Relaxed structures: LiH2N

Hydrostatic pressure was applied to LiH2N. The atoms and the lattice relaxed at each pressure.

LiH2N (I-4), relaxed in PBEsol (VASP):
{"group": "I-4", "cell": {"a": 4.895, "c": 10.216}, "sites": [["H", "8g", 0.0742, 0.831, 0.374], ["H", "8g", 0.1052, 0.2308, 0.1927], ["Li", "2a", 0, 0, 0], ["Li", "2d", 0, 0.5, 0.75], ["Li", "4f", 0, 0.5, 0.5076], ["N", "8g", 0.2345, 0.7551, 0.8831]]}

LiH2N (I-4), at 2 GPa, relaxed in PBEsol (VASP):
{"group": "I-4", "cell": {"a": 4.783, "c": 10.059}, "sites": [["H", "8g", 0.0622, 0.8267, 0.3728], ["H", "8g", 0.0984, 0.2332, 0.194], ["Li", "2a", 0, 0, 0], ["Li", "2d", 0, 0.5, 0.75], ["Li", "4f", 0, 0.5, 0.5084], ["N", "8g", 0.2396, 0.7556, 0.8816]]}

LiH2N (I-4), at 4 GPa, relaxed in PBEsol (VASP):
{"group": "I-4", "cell": {"a": 4.693, "c": 9.954}, "sites": [["H", "8g", 0.0529, 0.823, 0.3721], ["H", "8g", 0.0921, 0.235, 0.1944], ["Li", "2a", 0, 0, 0], ["Li", "2d", 0, 0.5, 0.75], ["Li", "4f", 0, 0.5, 0.5094], ["N", "8g", 0.2433, 0.7561, 0.8805]]}

LiH2N (I-4), at 6 GPa, relaxed in PBEsol (VASP):
{"group": "I-4", "cell": {"a": 4.62, "c": 9.858}, "sites": [["H", "8g", 0.0449, 0.8201, 0.3716], ["H", "8g", 0.087, 0.2362, 0.1946], ["Li", "2a", 0, 0, 0], ["Li", "2d", 0, 0.5, 0.75], ["Li", "4f", 0, 0.5, 0.5102], ["N", "8g", 0.2439, 0.2465, 0.1204]]}
